Relaxed structures from a DFT study of interstitial Si in ZrO2 (P21/c)

They can include metastable forms and reference structures, such as a clean host or a free molecule. Learned potentials proposed many of the starting structures, and made any amorphous part.

A periodic cell (O48SiZr24, charge +2), relaxed in r2SCAN:
73
Lattice="6.0144 -5.2253 -5.2696 6.0144 5.2253 -5.2696 3.4302 0 10.5104" pbc="T T T"
O 8.54 0.856 -7.054
Zr 10.294 -0.253 -6.782
Zr 7.362 -2.839 -6.364
Zr 7.341 2.398 -6.417
O 9.192 -1.941 -6.218
O 10.936 1.397 -5.416
O 11.626 -1.325 -5.208
O 6.285 3.945 -5.18
O 6.259 -1.263 -5.131
O 8.231 1.538 -4.493
O 8.109 -3.449 -4.424
Si 9.386 0.324 -4.354
Zr 9.905 -2.447 -4.265
Zr 12.194 0.148 -3.787
Zr 6.649 0.197 -3.656
O 8.519 -0.837 -3.454
O 10.243 1.135 -3.051
O 5.372 -3.887 -2.742
O 5.25 1.373 -2.715
O 10.892 -1.354 -2.551
O 5.878 3.865 -2.573
O 5.799 -1.34 -2.497
O 7.641 0.85 -1.851
O 12.736 0.853 -1.865
O 7.692 -4.367 -1.816
O 2.453 0.799 -1.782
Zr 4.202 -0.187 -1.504
Zr 14.58 -0.222 -1.541
Zr 9.379 -0.244 -1.432
Zr 6.52 -2.848 -1.122
Zr 6.535 2.418 -1.134
O 8.3 3.462 -0.853
O 3.047 -1.724 -0.777
O 8.215 -1.737 -0.8
O 10.113 1.27 -0.18
O 4.95 1.285 -0.105
O 10.549 -1.278 0.124
O 5.433 -1.196 0.105
O 7.253 -3.503 0.797
O 7.324 1.71 0.778
O 12.389 1.771 0.844
Zr 8.993 -2.415 1.12
Zr 3.916 -2.197 1.075
Zr 9.032 2.817 1.062
Zr 0.901 0.224 1.523
Zr 11.235 0.194 1.529
Zr 6.144 0.26 1.525
O 2.65 -0.853 1.803
O 7.815 -0.899 1.842
O 12.967 -0.837 1.787
O 7.84 4.32 1.812
O 9.62 -3.891 2.51
O 4.53 1.316 2.494
O 9.657 1.331 2.497
O 4.995 -1.426 2.738
O 10.135 3.862 2.718
O 10.151 -1.349 2.751
O 6.85 0.884 3.454
Zr 3.414 -0.207 3.735
Zr 8.576 -0.215 3.727
Zr 5.625 2.394 4.143
Zr 5.717 -2.789 4.214
O 7.343 3.517 4.43
O 7.4 -1.748 4.46
O 9.19 -3.967 5.144
O 4.054 1.272 5.136
O 9.231 1.296 5.167
O 4.584 -1.257 5.367
O 6.37 1.762 6.073
Zr 8.089 2.874 6.337
Zr 8.121 -2.422 6.385
Zr 5.215 0.224 6.777
O 6.967 -0.842 7.06

A periodic cell (O48SiZr24, charge +4), relaxed in r2SCAN:
73
Lattice="6.0144 -5.2253 -5.2696 6.0144 5.2253 -5.2696 3.4302 0 10.5104" pbc="T T T"
O 8.519 0.95 -7.046
Zr 10.173 -0.233 -6.75
Zr 7.317 2.443 -6.37
O 9.042 -1.777 -6.051
O 10.926 1.237 -5.347
O 11.401 -1.352 -5.172
O 6.271 -1.246 -5.214
O 6.256 4.006 -5.134
O 8.108 -3.657 -4.503
O 8.157 1.851 -4.454
Zr 9.963 2.753 -4.172
Zr 9.891 -2.329 -4.113
Zr 7.032 0.252 -3.83
Zr 12.105 0.188 -3.734
Zr 6.628 -5.023 -3.608
O 8.707 -0.854 -3.505
O 5.382 1.333 -2.753
O 5.241 -3.856 -2.687
O 6.001 -1.443 -2.674
O 10.514 1.333 -2.737
O 11.006 -1.333 -2.522
O 5.779 3.877 -2.508
O 7.631 -4.455 -1.836
Zr 4.602 -0.325 -1.813
O 7.639 0.8 -1.841
O 12.842 0.876 -1.846
Zr 14.544 -0.215 -1.553
Zr 9.418 -0.222 -1.518
O 2.486 0.766 -1.54
Zr 6.613 2.447 -1.158
Zr 6.56 -2.878 -1.079
O 8.292 3.435 -0.981
O 8.293 -1.813 -0.87
O 3.067 -1.374 -0.68
O 10.033 1.267 -0.122
O 5.513 -1.353 0.024
O 4.48 0.924 0.013
O 10.572 -1.263 0.102
Si 2.896 0.23 0.065
O 7.095 1.758 0.733
O 7.28 -3.521 0.805
O 12.375 1.745 0.769
Zr 8.993 -2.398 1.082
Zr 8.964 2.804 1.078
O 2.723 -0.63 1.541
Zr 11.199 0.237 1.503
Zr 6.087 0.165 1.558
O 7.805 -0.861 1.779
O 12.937 -0.848 1.82
O 7.808 4.326 1.783
O 9.697 -3.874 2.518
O 9.611 1.376 2.5
O 4.478 1.38 2.551
O 4.911 -1.338 2.697
O 10.112 -1.309 2.702
O 10.128 3.886 2.728
O 6.797 0.869 3.432
Zr 8.537 -0.179 3.707
Zr 3.43 -0.134 3.728
Zr 5.615 -2.839 4.147
Zr 10.696 -2.734 4.1
Zr 5.629 2.408 4.172
O 7.341 -1.721 4.407
O 7.373 3.469 4.448
O 9.252 1.31 5.125
O 9.173 -3.931 5.16
O 4.066 1.25 5.161
O 4.51 -1.263 5.374
O 6.371 1.709 6.147
Zr 8.094 -2.421 6.257
Zr 8.057 2.825 6.342
Zr 5.165 0.166 6.791
O 6.942 -0.912 7.099

A periodic cell (O48SiZr24), relaxed in r2SCAN:
73
Lattice="6.0144 -5.2253 -5.2696 6.0144 5.2253 -5.2696 3.4302 0 10.5104" pbc="T T T"
O 8.635 1.005 -7.154
Zr 10.381 -0.203 -6.829
Zr 7.359 -2.851 -6.356
Zr 7.304 2.41 -6.373
O 9.191 -1.968 -6.208
O 11.096 1.35 -5.411
O 11.525 -1.302 -5.191
O 6.285 3.92 -5.169
O 6.091 -1.405 -5.121
Si 8.632 0.106 -5.074
O 8.111 -3.45 -4.412
O 8.215 1.715 -4.399
Zr 9.918 -2.459 -4.22
Zr 12.104 0.212 -3.784
Zr 6.659 0.122 -3.688
O 8.622 -0.847 -3.514
O 5.411 -3.918 -2.777
O 10.497 1.334 -2.784
O 5.214 1.369 -2.688
O 10.956 -1.344 -2.568
O 5.928 3.834 -2.571
O 5.761 -1.399 -2.485
O 12.821 0.841 -1.856
O 7.701 -4.4 -1.816
O 2.438 0.758 -1.762
O 7.616 0.805 -1.833
Zr 14.56 -0.228 -1.561
Zr 4.207 -0.235 -1.49
Zr 9.409 -0.201 -1.539
Zr 6.569 -2.838 -1.133
Zr 6.508 2.374 -1.127
O 8.277 3.428 -0.867
O 3.065 -1.764 -0.787
O 8.284 -1.75 -0.85
O 4.935 1.243 -0.082
O 10.041 1.243 -0.129
O 10.584 -1.268 0.095
O 5.449 -1.241 0.109
O 12.362 1.692 0.744
O 7.31 -3.477 0.82
O 7.265 1.734 0.81
Zr 9.014 -2.403 1.099
Zr 3.932 -2.349 1.101
Zr 8.989 2.814 1.079
Zr 0.95 0.188 1.502
Zr 6.113 0.215 1.537
Zr 11.214 0.196 1.527
O 2.711 -0.852 1.782
O 7.846 -0.869 1.81
O 12.974 -0.847 1.793
O 7.818 4.35 1.771
O 9.64 -3.881 2.499
O 4.516 1.337 2.512
O 9.65 1.323 2.533
O 5.01 -1.35 2.733
O 10.117 3.853 2.719
O 10.165 -1.342 2.767
O 6.826 0.86 3.463
Zr 3.415 -0.234 3.731
Zr 8.548 -0.252 3.758
Zr 5.625 -2.859 4.128
Zr 5.633 2.394 4.149
O 7.314 -1.775 4.406
O 7.364 3.481 4.425
O 9.209 -4.024 5.132
O 4.064 1.256 5.133
O 9.122 1.282 5.17
O 4.551 -1.285 5.368
O 6.349 1.762 6.096
Zr 8.048 -2.479 6.366
Zr 8.103 2.836 6.365
Zr 5.206 0.204 6.778
O 6.936 -0.877 7.056

A periodic cell (O48SiZr24, charge +1, atomic moments summing to 0.7 μB), relaxed in r2SCAN:
73
Lattice="6.0144 -5.2253 -5.2696 6.0144 5.2253 -5.2696 3.4302 0 10.5104" pbc="T T T"
O 8.535 0.894 -7.098
Zr 10.267 -0.243 -6.804
Zr 7.376 -2.839 -6.357
Zr 7.349 2.405 -6.41
O 9.198 -1.95 -6.235
O 10.904 1.387 -5.397
O 11.677 -1.351 -5.252
O 6.285 3.962 -5.186
O 6.257 -1.262 -5.131
O 8.258 1.547 -4.492
O 8.112 -3.43 -4.423
Si 9.453 0.304 -4.385
Zr 9.944 -2.381 -4.267
Zr 12.104 0.127 -3.777
Zr 6.689 0.19 -3.663
O 8.544 -0.829 -3.45
O 10.228 1.182 -3
O 5.369 -3.884 -2.74
O 5.264 1.359 -2.729
O 5.878 3.858 -2.599
O 10.923 -1.359 -2.482
O 5.805 -1.344 -2.499
O 12.744 0.861 -1.852
O 7.688 -4.37 -1.812
O 2.458 0.792 -1.779
O 7.64 0.828 -1.84
Zr 14.561 -0.221 -1.555
Zr 4.218 -0.188 -1.504
Zr 9.382 -0.247 -1.431
Zr 6.531 2.411 -1.151
Zr 6.515 -2.86 -1.101
O 8.317 3.444 -0.875
O 3.053 -1.717 -0.776
O 8.211 -1.747 -0.805
O 10.114 1.263 -0.167
O 4.953 1.27 -0.11
O 10.53 -1.287 0.143
O 5.434 -1.208 0.107
O 7.238 -3.506 0.8
O 7.321 1.7 0.771
O 12.393 1.765 0.827
Zr 8.968 -2.428 1.125
Zr 3.904 -2.201 1.091
Zr 9.012 2.831 1.066
Zr 0.907 0.244 1.515
Zr 11.216 0.204 1.522
Zr 6.132 0.263 1.523
O 7.812 -0.896 1.839
O 2.655 -0.833 1.798
O 12.948 -0.843 1.774
O 7.811 4.289 1.825
O 9.622 -3.895 2.512
O 4.536 1.33 2.498
O 9.634 1.336 2.498
O 4.998 -1.404 2.741
O 10.133 3.867 2.715
O 10.143 -1.347 2.76
O 6.853 0.885 3.453
Zr 3.414 -0.202 3.735
Zr 8.576 -0.212 3.727
Zr 5.705 -2.8 4.2
Zr 5.625 2.388 4.157
O 7.348 3.508 4.441
O 7.392 -1.742 4.458
O 9.189 -3.96 5.14
O 4.052 1.268 5.143
O 9.243 1.296 5.167
O 4.581 -1.255 5.369
O 6.379 1.751 6.084
Zr 8.101 2.876 6.338
Zr 8.12 -2.423 6.378
Zr 5.213 0.219 6.782
O 6.961 -0.853 7.063

A periodic cell (O48SiZr24, charge +3, atomic moments summing to 0.6 μB), relaxed in r2SCAN:
73
Lattice="6.0144 -5.2253 -5.2696 6.0144 5.2253 -5.2696 3.4302 0 10.5104" pbc="T T T"
O 8.536 0.852 -7.075
Zr 10.263 -0.298 -6.871
Zr 7.353 -2.829 -6.357
Zr 7.359 2.407 -6.429
O 9.153 -1.886 -6.152
O 10.768 1.31 -5.37
O 11.493 -1.273 -5.166
O 6.296 3.946 -5.169
O 6.259 -1.267 -5.135
O 8.239 1.611 -4.489
O 8.09 -3.44 -4.389
Si 9.465 0.492 -4.412
Zr 9.9 -2.525 -4.216
Zr 12.256 0.119 -3.729
Zr 6.694 0.186 -3.68
O 8.669 -0.76 -3.6
O 10.287 1.151 -3.039
O 5.345 -3.885 -2.713
O 5.284 1.356 -2.733
O 5.863 3.852 -2.564
O 10.911 -1.378 -2.541
O 5.829 -1.345 -2.516
O 7.652 0.838 -1.861
O 7.656 -4.378 -1.779
O 2.475 0.835 -1.787
O 12.757 0.832 -1.835
Zr 9.396 -0.254 -1.457
Zr 4.215 -0.182 -1.532
Zr 14.607 -0.229 -1.514
Zr 6.499 -2.848 -1.108
Zr 6.535 2.405 -1.119
O 8.212 -1.769 -0.864
O 3.053 -1.693 -0.774
O 8.268 3.468 -0.838
O 10.105 1.26 -0.194
O 4.949 1.278 -0.102
O 10.529 -1.286 0.115
O 5.434 -1.215 0.098
O 7.19 -3.485 0.802
O 7.303 1.731 0.784
O 12.381 1.767 0.837
Zr 8.989 -2.428 1.11
Zr 3.891 -2.121 1.103
Zr 9.048 2.8 1.063
Zr 0.879 0.232 1.544
Zr 6.161 0.246 1.535
Zr 11.217 0.191 1.507
O 7.825 -0.9 1.818
O 12.949 -0.871 1.756
O 2.635 -0.813 1.828
O 7.877 4.316 1.819
O 9.61 -3.895 2.516
O 4.526 1.289 2.514
O 9.654 1.327 2.488
O 4.99 -1.405 2.75
O 10.146 -1.357 2.739
O 10.153 3.863 2.722
O 6.859 0.875 3.445
Zr 8.584 -0.22 3.722
Zr 3.402 -0.2 3.766
Zr 5.718 -2.791 4.206
Zr 5.639 2.382 4.152
O 7.365 3.492 4.418
O 7.403 -1.753 4.451
O 9.195 -3.967 5.162
O 4.047 1.27 5.153
O 9.261 1.287 5.159
O 4.577 -1.264 5.367
O 6.384 1.74 6.061
Zr 8.107 2.839 6.316
Zr 8.112 -2.42 6.38
Zr 5.212 0.222 6.784
O 6.962 -0.852 7.065

A periodic cell (O48SiZr24, charge +2), relaxed in r2SCAN:
73
Lattice="6.0144 -5.2253 -5.2696 6.0144 5.2253 -5.2696 3.4302 0 10.5104" pbc="T T T"
O 8.577 0.892 -7.075
Zr 10.32 -0.167 -6.851
Zr 7.347 -2.809 -6.374
Zr 7.346 2.398 -6.398
O 9.116 -1.721 -6.088
O 10.911 1.308 -5.271
O 6.264 -1.266 -5.186
O 11.442 -1.234 -5.198
O 6.223 3.902 -5.192
O 8.053 1.751 -4.438
O 8.045 -3.431 -4.328
Zr 9.942 -2.396 -4.265
Zr 9.704 2.837 -4.062
Zr 6.83 0.28 -3.786
Zr 12.064 0.151 -3.659
O 8.537 -0.999 -3.373
O 5.402 -3.884 -2.891
O 5.315 1.364 -2.758
O 5.785 -1.245 -2.651
O 10.451 1.347 -2.708
O 10.958 -1.325 -2.577
O 5.842 3.865 -2.553
Zr 7.372 -2.563 -2.382
O 7.67 -4.484 -1.806
O 7.646 0.833 -1.811
O 12.761 0.799 -1.763
O 2.509 0.87 -1.774
Zr 4.206 -0.243 -1.552
Zr 14.543 -0.217 -1.553
Zr 9.444 -0.141 -1.501
Zr 6.512 2.384 -1.122
O 8.269 3.401 -0.868
O 8.399 -1.785 -0.826
O 3.065 -1.742 -0.779
Si 6.142 -2.785 -0.232
O 4.905 1.226 -0.111
O 10.043 1.281 -0.087
O 10.608 -1.24 0.111
O 5.38 -1.337 0.226
O 12.361 1.77 0.8
O 7.179 1.813 0.855
O 7.106 -3.312 1.022
Zr 9.042 -2.368 1.129
Zr 8.97 2.823 1.096
Zr 0.842 0.077 1.459
Zr 11.226 0.232 1.523
Zr 6.066 0.24 1.579
O 7.838 -0.793 1.747
O 7.826 4.436 1.743
O 2.632 -0.836 1.794
O 12.976 -0.836 1.786
O 9.622 -3.861 2.506
O 9.644 1.345 2.517
O 4.446 1.384 2.523
O 10.144 -1.344 2.72
O 10.107 3.881 2.728
O 4.944 -1.333 2.77
O 6.772 0.839 3.473
Zr 8.541 -0.209 3.703
Zr 3.389 -0.223 3.763
Zr 5.609 -2.813 4.154
Zr 5.6 2.4 4.161
O 7.376 -1.78 4.37
O 7.349 3.445 4.387
O 9.236 -3.985 5.078
O 9.174 1.267 5.115
O 4.016 1.274 5.168
O 4.534 -1.269 5.388
O 6.33 1.756 6.082
Zr 8.057 -2.401 6.296
Zr 8.053 2.811 6.332
Zr 5.161 0.209 6.788
O 6.883 -0.88 7.062

A periodic cell (O48SiZr24), relaxed in r2SCAN:
73
Lattice="6.0144 -5.2253 -5.2696 6.0144 5.2253 -5.2696 3.4302 0 10.5104" pbc="T T T"
O 8.461 0.801 -7.045
Zr 10.223 -0.211 -6.768
Zr 7.289 -2.784 -6.371
Zr 7.325 2.377 -6.355
O 9.075 -1.751 -6.082
O 10.936 1.271 -5.365
O 6.275 -1.29 -5.175
O 11.447 -1.219 -5.164
O 6.079 3.829 -5.124
O 8.199 -3.497 -4.444
O 8.112 1.763 -4.432
Zr 9.928 -2.346 -4.183
Zr 9.9 2.794 -4.211
Zr 6.961 0.204 -3.774
Zr 6.696 -5.088 -3.707
Zr 12.112 0.23 -3.737
O 8.713 -0.849 -3.491
O 5.407 1.335 -2.78
O 10.52 1.35 -2.759
O 5.224 -3.847 -2.7
O 5.938 -1.386 -2.577
O 11.01 -1.34 -2.537
O 5.764 3.857 -2.489
O 7.631 -4.39 -1.853
O 7.696 0.85 -1.827
O 2.586 0.95 -1.81
O 12.834 0.878 -1.812
Zr 4.414 -0.178 -1.558
Zr 9.421 -0.222 -1.543
Zr 14.552 -0.237 -1.512
Zr 6.506 -2.844 -1.131
Zr 6.571 2.417 -1.137
O 3.1 -1.87 -0.895
O 8.266 -1.775 -0.862
O 8.276 3.507 -0.835
O 10.071 1.272 -0.139
O 5.089 1.374 -0.148
O 5.504 -1.289 0.075
O 10.556 -1.268 0.098
Si 2.59 0.09 0.069
O 7.264 -3.49 0.801
O 7.314 1.757 0.813
O 12.357 1.777 0.823
Zr 8.984 -2.398 1.076
Zr 9.006 2.842 1.1
Zr 6.083 0.232 1.479
Zr 11.209 0.224 1.506
O 2.6 -0.869 1.761
O 7.8 -0.87 1.774
O 12.938 -0.858 1.786
O 7.827 4.365 1.816
O 9.654 -3.885 2.529
O 4.475 1.348 2.477
O 9.628 1.357 2.499
O 4.943 -1.331 2.702
O 10.107 -1.347 2.714
O 10.149 3.894 2.761
O 6.795 0.863 3.414
Zr 3.393 -0.186 3.712
Zr 8.527 -0.216 3.704
Zr 5.626 -2.819 4.148
Zr 5.611 2.384 4.131
O 7.353 -1.729 4.427
O 7.298 3.47 4.414
O 9.193 1.21 5.132
O 4.021 1.257 5.134
O 9.114 -3.93 5.163
O 4.569 -1.254 5.366
O 6.331 1.713 6.043
Zr 8.098 -2.381 6.363
Zr 8.037 2.776 6.369
Zr 5.197 0.195 6.795
O 6.965 -0.831 7.07

A periodic cell (O48SiZr24, charge +3, atomic moments summing to 0.7 μB), relaxed in r2SCAN:
73
Lattice="6.0144 -5.2253 -5.2696 6.0144 5.2253 -5.2696 3.4302 0 10.5104" pbc="T T T"
O 8.606 0.928 -7.11
Zr 10.318 -0.154 -6.844
Zr 7.351 -2.813 -6.37
Zr 7.354 2.396 -6.407
O 9.105 -1.689 -6.061
O 11.054 1.369 -5.325
O 11.439 -1.224 -5.195
O 6.218 3.881 -5.194
O 6.258 -1.28 -5.149
O 8.111 1.694 -4.476
O 8.064 -3.448 -4.319
Zr 9.97 -2.41 -4.273
Zr 9.734 2.832 -4.097
Zr 6.819 0.304 -3.787
Zr 12.059 0.137 -3.656
O 8.521 -1.055 -3.329
O 5.45 -3.85 -2.91
O 5.315 1.37 -2.763
O 10.425 1.309 -2.729
O 5.78 -1.252 -2.61
O 10.931 -1.334 -2.569
Zr 7.32 -2.587 -2.502
O 5.829 3.878 -2.548
O 7.663 -4.432 -1.778
O 12.757 0.802 -1.769
O 2.519 0.889 -1.781
O 7.651 0.857 -1.842
Zr 4.205 -0.225 -1.555
Zr 14.537 -0.222 -1.551
Zr 9.396 -0.155 -1.497
Zr 6.517 2.394 -1.12
O 8.253 3.426 -0.856
O 3.08 -1.722 -0.762
O 8.084 -1.789 -0.749
Si 6.316 -2.715 -0.168
O 4.911 1.228 -0.11
O 10.031 1.277 -0.108
O 10.506 -1.25 0.073
O 5.47 -1.329 0.195
O 7.195 1.801 0.838
O 12.348 1.758 0.78
O 7.181 -3.351 1.065
Zr 8.977 2.827 1.093
Zr 9.065 -2.376 1.162
Zr 0.837 0.038 1.451
Zr 11.216 0.233 1.512
Zr 6.092 0.25 1.585
O 2.621 -0.864 1.812
O 7.845 -0.81 1.782
O 12.963 -0.836 1.799
O 7.809 4.405 1.767
O 9.631 -3.863 2.514
O 9.656 1.341 2.512
O 4.455 1.371 2.522
O 4.942 -1.349 2.743
O 10.16 -1.34 2.734
O 10.111 3.884 2.727
O 6.788 0.855 3.472
Zr 8.542 -0.215 3.715
Zr 3.388 -0.225 3.759
Zr 5.596 -2.827 4.136
Zr 5.599 2.392 4.158
O 7.364 -1.776 4.374
O 7.319 3.47 4.415
O 9.251 -3.999 5.075
O 9.186 1.272 5.115
O 3.997 1.288 5.16
O 4.532 -1.263 5.373
O 6.313 1.76 6.08
Zr 8.02 -2.398 6.29
Zr 8.033 2.813 6.333
Zr 5.155 0.206 6.785
O 6.883 -0.873 7.065

A periodic cell (O96SiZr48, charge +2), relaxed in r2SCAN:
145
Lattice="-4.2916 10.4506 -5.2504 -4.2916 -10.4506 -5.2504 -6.8758 0 10.5295" pbc="T T T"
Zr -7.716 0.231 -8.976
O -8.766 -1.353 -7.765
O -6.946 -4.354 -6.998
O -6.943 0.884 -7.049
Zr -10.345 -0.221 -6.779
Zr -8.137 -2.813 -6.359
Zr -8.099 2.413 -6.36
O -6.358 3.485 -6.086
O -6.373 -1.734 -6.021
O -4.532 -9.183 -5.374
O -9.688 1.287 -5.361
O -4.513 1.291 -5.357
O -4.535 6.495 -5.385
O -4.545 -3.941 -5.335
O -9.203 -1.261 -5.15
O -7.321 1.735 -4.444
O -7.369 6.981 -4.435
O -7.419 -3.426 -4.287
Zr -5.6 -7.633 -4.17
Zr -10.835 -2.407 -4.189
Zr -5.501 -2.391 -4.198
Zr -5.61 2.844 -4.164
Zr -5.624 8.052 -4.164
Zr -8.553 -5.163 -3.795
Zr -8.592 0.315 -3.763
Zr -3.373 -5.012 -3.729
Zr -3.346 0.245 -3.736
Zr -8.547 5.442 -3.73
Zr -3.414 5.425 -3.716
O -6.761 -6.106 -3.499
O -6.804 4.364 -3.467
O -12.02 -0.913 -3.417
O -6.925 -1.003 -3.341
O -10.032 -3.884 -2.87
O -4.966 6.57 -2.76
O -4.973 -9.104 -2.736
O -4.975 -3.857 -2.728
O -4.96 1.346 -2.744
O -10.13 1.376 -2.741
O -9.672 -1.23 -2.623
O -4.448 -6.575 -2.533
O -4.486 -1.316 -2.544
O -9.638 3.888 -2.504
O -4.479 3.879 -2.525
Zr -8.108 -2.56 -2.357
O -7.749 -4.487 -1.819
O -2.651 -4.369 -1.807
O -12.943 0.85 -1.792
O -7.784 0.869 -1.81
O -2.639 0.856 -1.811
O -7.806 6.088 -1.814
Zr -6.025 -5.471 -1.531
Zr -11.253 -0.247 -1.523
Zr -5.99 -0.14 -1.507
Zr -6.08 4.998 -1.544
Zr -3.817 -2.824 -1.099
Zr -8.986 2.385 -1.092
Zr -3.801 2.398 -1.112
Zr -8.992 7.608 -1.101
O -7.208 -7.008 -0.837
O -7.062 -1.772 -0.811
O -2.076 -1.755 -0.85
O -12.359 3.428 -0.831
O -7.262 3.475 -0.815
O -2.076 3.465 -0.845
O -7.244 8.688 -0.841
O -12.395 -1.73 -0.716
Si -9.324 -2.801 -0.205
O -5.359 6.46 -0.171
O -5.409 -3.955 -0.094
O -10.541 1.186 -0.091
O -5.389 1.279 -0.1
O -10.557 6.478 -0.091
O -10.58 -3.918 0.034
O -10.049 -6.457 0.112
O -4.897 -6.498 0.117
O -4.851 -1.244 0.133
O -10.066 3.938 0.134
O -4.934 3.903 0.076
O -10.083 -1.363 0.276
O -8.233 -8.69 0.845
O -13.385 1.743 0.844
O -8.251 1.757 0.848
O -3.06 1.754 0.813
O -8.234 6.947 0.799
O -13.442 -3.465 0.885
O -8.353 -3.341 1.043
Zr -6.502 -7.597 1.101
Zr -6.417 -2.368 1.145
Zr -11.646 2.818 1.117
Zr -6.519 2.807 1.106
Zr -11.796 -2.387 1.266
Zr -4.221 0.238 1.536
Zr -9.406 5.431 1.546
Zr -9.44 -5.093 1.647
Zr -9.4 0.231 1.595
O -7.656 -6.037 1.796
O -2.49 -0.851 1.8
O -7.641 -0.832 1.791
O -12.8 4.374 1.797
O -7.647 4.375 1.824
O -12.868 -0.836 1.89
O -5.848 -3.872 2.527
O -5.822 1.346 2.525
O -10.961 6.573 2.532
O -11.001 -3.874 2.601
O -10.98 1.364 2.55
O -5.331 -1.346 2.737
O -5.326 3.871 2.716
O -10.495 -6.573 2.755
O -10.534 -1.325 2.815
O -10.485 3.897 2.755
O -10.493 9.104 2.757
O -8.692 -4.438 3.55
O -8.651 0.872 3.482
O -3.504 0.853 3.468
O -8.598 6.144 3.455
Zr -6.902 -0.208 3.738
Zr -12.068 5.021 3.743
Zr -6.87 5.056 3.7
Zr -6.906 -5.454 3.762
Zr -12.088 -5.434 3.768
Zr -12.076 -0.173 3.786
Zr -9.826 -8.068 4.171
Zr -9.808 -2.827 4.174
Zr -9.815 2.435 4.167
Zr -4.671 2.395 4.162
Zr -9.839 7.628 4.166
O -8.072 -1.77 4.412
O -8.072 3.526 4.426
O -6.261 1.281 5.148
O -10.914 -6.485 5.368
O -5.772 -1.264 5.366
O -10.896 -1.239 5.393
O -10.915 3.971 5.38
O -10.926 9.189 5.383
O -9.105 -3.435 6.122
O -9.075 1.794 6.091
Zr -7.34 -2.395 6.368
Zr -7.346 2.853 6.351
Zr -5.133 0.227 6.782
O -8.497 -0.835 7.046
O -8.515 4.392 7.083
O -6.684 1.359 7.78
Zr -7.77 -0.221 8.995

A periodic cell (O96SiZr48, charge +4), relaxed in r2SCAN:
145
Lattice="-4.2916 10.4506 -5.2504 -4.2916 -10.4506 -5.2504 -6.8758 0 10.5295" pbc="T T T"
Zr -7.98 0.223 -8.84
O -8.801 -1.329 -7.749
O -6.916 -4.345 -7.08
O -6.982 0.864 -7.073
Zr -10.422 -0.213 -6.715
Zr -8.075 -2.816 -6.358
Zr -8.111 2.447 -6.322
O -6.338 -1.733 -6.183
O -6.354 3.489 -6.077
O -4.525 -3.957 -5.373
O -4.532 1.279 -5.364
O -4.486 6.535 -5.375
O -4.573 -9.145 -5.317
O -9.672 1.269 -5.33
O -9.195 -1.264 -5.18
O -7.347 -3.455 -4.445
O -7.331 1.79 -4.428
O -7.358 6.975 -4.429
Zr -5.68 -7.593 -4.162
Zr -10.732 -2.487 -4.222
Zr -5.589 -2.403 -4.179
Zr -5.664 8.052 -4.152
Zr -5.582 2.862 -4.146
Zr -8.426 0.216 -3.812
Zr -8.527 -5.021 -3.735
Zr -3.403 -4.995 -3.724
Zr -3.379 0.221 -3.727
Zr -8.533 5.438 -3.724
Zr -3.356 5.47 -3.743
O -6.72 -0.827 -3.522
O -6.786 4.37 -3.453
O -6.799 -6.074 -3.45
O -11.932 -0.949 -3.392
O -5.077 -9.051 -2.674
O -10.104 -3.919 -2.735
O -4.961 -3.877 -2.745
O -10.091 1.319 -2.702
O -4.952 1.361 -2.733
O -4.943 6.59 -2.749
O -9.457 -1.458 -2.635
O -4.468 -6.562 -2.526
O -4.452 -1.346 -2.525
O -9.629 3.869 -2.516
O -4.447 3.909 -2.524
O -7.777 -4.427 -1.802
O -2.627 -4.349 -1.817
Zr -10.866 -0.339 -1.786
O -7.809 0.808 -1.816
O -2.629 0.884 -1.804
O -7.778 6.081 -1.805
Zr -6.016 5.038 -1.557
Zr -6.036 -5.456 -1.514
Zr -6.025 -0.226 -1.53
O -12.984 0.76 -1.507
Zr -8.874 -2.896 -1.09
Zr -3.818 -2.826 -1.112
Zr -3.837 2.401 -1.103
Zr -8.849 2.455 -1.147
Zr -8.989 7.585 -1.101
O -7.192 3.451 -0.863
O -7.238 -7 -0.792
O -7.171 -1.789 -0.847
O -2.064 -1.75 -0.825
O -2.095 3.499 -0.831
O -7.255 8.68 -0.815
O -12.403 -1.369 -0.646
O -10.547 -3.951 -0.092
O -5.376 -3.966 -0.109
O -5.429 1.263 -0.107
O -10.542 6.452 -0.083
O -5.366 6.49 -0.128
O -9.945 -1.351 0.039
O -10.994 0.915 0.039
O -10.055 -6.493 0.122
O -4.907 -6.499 0.115
O -4.886 -1.266 0.118
Si -12.568 0.234 0.095
O -10.073 3.883 0.123
O -4.941 3.95 0.119
O -8.178 -3.525 0.823
O -13.323 -3.387 0.832
O -13.365 1.569 0.787
O -8.378 1.746 0.764
O -3.107 1.764 0.829
O -8.196 6.933 0.8
O -8.216 -8.757 0.922
Zr -6.492 -7.63 1.102
Zr -11.524 -2.478 1.112
Zr -6.449 -2.415 1.107
Zr -6.492 2.813 1.12
Zr -11.603 2.919 1.18
Zr -9.372 -5.027 1.546
Zr -4.265 0.217 1.529
Zr -9.389 5.463 1.55
O -12.751 -0.62 1.57
Zr -9.373 0.155 1.581
O -7.676 -6.131 1.845
O -7.664 -0.894 1.815
O -2.494 -0.824 1.81
O -12.846 4.315 1.846
O -7.688 4.329 1.818
O -10.946 -3.882 2.539
O -5.825 -3.906 2.527
O -5.865 1.338 2.518
O -10.966 6.584 2.549
O -10.975 1.398 2.562
O -10.508 -6.553 2.744
O -5.343 -1.36 2.75
O -10.565 -1.339 2.713
O -5.347 3.855 2.736
O -10.479 3.927 2.761
O -10.475 9.114 2.781
O -8.588 6.214 3.449
O -8.646 -4.374 3.472
O -8.657 0.844 3.456
O -3.561 0.843 3.492
Zr -6.928 -5.467 3.742
Zr -12.088 -5.424 3.741
Zr -6.901 5.005 3.725
Zr -6.9 -0.23 3.75
Zr -12.061 -0.137 3.763
Zr -12.069 5.031 3.767
Zr -9.921 -7.956 4.154
Zr -9.819 -2.833 4.18
Zr -9.815 2.41 4.174
Zr -4.699 2.395 4.178
Zr -9.852 7.643 4.175
O -8.088 -1.755 4.448
O -8.088 3.488 4.436
O -8.123 -7.007 4.489
O -6.251 1.251 5.175
O -10.919 -6.498 5.38
O -5.761 -1.279 5.401
O -10.909 -1.249 5.36
O -10.906 3.989 5.379
O -10.919 9.236 5.41
O -9.082 -3.482 6.092
O -9.076 1.756 6.087
Zr -7.359 -2.401 6.38
Zr -7.35 2.837 6.355
Zr -5.135 0.17 6.799
O -8.505 4.395 7.049
O -8.502 -0.849 7.083
O -6.623 1.358 7.806
Zr -7.797 -0.203 9.012
